Relaxed structures: Pt3Pb7

In Pt3Pb7, a fraction x of the Pt atoms was replaced by Pd. Every composition used one cell of 20 atoms with 6 of these sites, and the atoms and the lattice relaxed.

PdPt2Pb7 (Fmm2), relaxed in PBEsol (VASP):
{"group": "Fmm2", "cell": {"a": 10.06, "b": 14.003, "c": 14.023}, "sites": [["Pb", "8b", 0.25, 0.25, 0.2501], ["Pb", "8c", 0, 0.122, 0.6217], ["Pb", "8c", 0, 0.1221, 0.3775], ["Pb", "8d", 0.1593, 0, 0.1641], ["Pb", "8d", 0.1619, 0, 0.8344], ["Pb", "16e", 0.1604, 0.1648, 0.0004], ["Pd", "8c", 0, 0.1735, 0.1731], ["Pt", "8c", 0, 0.1709, 0.8284], ["Pt", "8d", 0.1712, 0, 0.4998]]}

Pd3Pt3Pb14 (R3m), relaxed in PBEsol (VASP):
{"group": "R3m", "cell": {"a": 14.063, "c": 8.63}, "sites": [["Pb", "3a", 0, 0, 0.3244], ["Pb", "3a", 0, 0, 0.6714], ["Pb", "9b", 0.1094, 0.2188, 0.8918], ["Pb", "9b", 0.2161, 0.108, 0.1088], ["Pb", "18c", 0.0001, 0.2501, 0.4994], ["Pd", "9b", 0.1048, 0.5524, 0.8951], ["Pt", "9b", 0.2205, 0.441, 0.4402]]}

Pd5PtPb14 (I4mm), relaxed in PBEsol (VASP):
{"group": "I4mm", "cell": {"a": 9.922, "c": 9.985}, "sites": [["Pb", "4b", 0, 0.5, 0.2503], ["Pb", "8c", 0.1629, 0.1629, 0.8386], ["Pb", "8c", 0.1642, 0.1642, 0.1619], ["Pb", "8d", 0, 0.2471, 0.5001], ["Pd", "2a", 0, 0, 0.6607], ["Pd", "8d", 0, 0.3449, 0.0001], ["Pt", "2a", 0, 0, 0.3359]]}
